Relaxed structures: Li3Mg3Ag2

One point defect at a time was put into Li3Mg3Ag2: Mg vacancy (site 2 of 2); Li interstitial. The perfect cell has 32 atoms. Its lattice was held, and the atoms relaxed.

A neutral Mg vacancy (site 2 of 2) in Li3Mg3Ag2 (Amm2), 32-atom cell, relaxed in PBEsol (VASP):
31
Lattice="-4.8078 5.8976 0 4.8078 5.8976 0 0 0 -10.1665" pbc="T T T"
Li -2.39 4.352 -9.35
Li 2.39 4.352 -9.35
Li -2.418 7.318 -9.283
Li 2.418 7.318 -9.283
Ag 0 8.647 -8.551
Ag 0 2.839 -8.395
Li 0 5.795 -8.412
Li 0 11.381 -8.122
Mg -2.464 3.089 -6.907
Mg 2.464 3.089 -6.907
Ag -2.283 6.045 -6.798
Ag 2.283 6.045 -6.798
Mg 0 1.243 -5.88
Mg 0 4.476 -5.885
Mg 0 7.48 -5.9
Li -2.743 4.646 -4.477
Li 2.743 4.646 -4.477
Li -2.41 7.493 -4.185
Li 2.41 7.493 -4.185
Ag 0 5.982 -3.466
Ag 0 0.207 -3.253
Li 0 3.082 -3.326
Li 0 8.941 -3.307
Mg -2.377 5.781 -1.885
Mg 2.377 5.781 -1.885
Ag -2.409 8.771 -1.625
Ag 2.409 8.771 -1.625
Mg 0 7.326 -0.896
Mg 0 4.311 -0.781
Mg 0 10.225 -0.794
Mg 0 1.443 -0.745

A neutral Li interstitial in Li3Mg3Ag2 (Amm2), 32-atom cell, relaxed in PBEsol (VASP) (doubtful: the result may have an error that comes from the set-up or the analysis):
33
Lattice="-4.8078 5.8976 0 4.8078 5.8976 0 0 0 -10.1665" pbc="T T T"
Li 2.115 9.03 -9.786
Li 2.308 4.462 -9.301
Li -2.504 7.672 -9.305
Li -1.646 5.207 -8.799
Li 3.152 6.939 -8.814
Ag -0.016 3.119 -8.499
Li -4.296 5.704 -8.422
Li 0.52 6.429 -8.423
Ag -0.208 9.012 -8.43
Mg 2.259 9.014 -6.963
Mg 2.316 3.114 -6.795
Ag 2.346 5.978 -6.516
Ag -2.466 6.149 -6.507
Mg -0.11 1.591 -6.012
Mg -0.108 4.64 -6.011
Mg -0.081 7.503 -5.841
Mg -0.081 10.521 -5.84
Li -2.472 4.646 -4.26
Li 2.335 7.479 -4.265
Li 2.299 4.593 -4.085
Li -2.51 7.534 -4.082
Ag -0.099 0.181 -3.373
Li -0.069 3.117 -3.413
Ag -0.099 6.05 -3.371
Li -0.083 9.011 -3.306
Ag -2.448 3.112 -2.035
Ag 2.323 3.116 -1.651
Mg -2.494 5.98 -1.717
Mg 2.313 6.146 -1.72
Mg -0.05 1.697 -0.888
Mg -0.05 4.535 -0.883
Mg -0.124 7.569 -0.835
Mg -0.128 10.459 -0.839
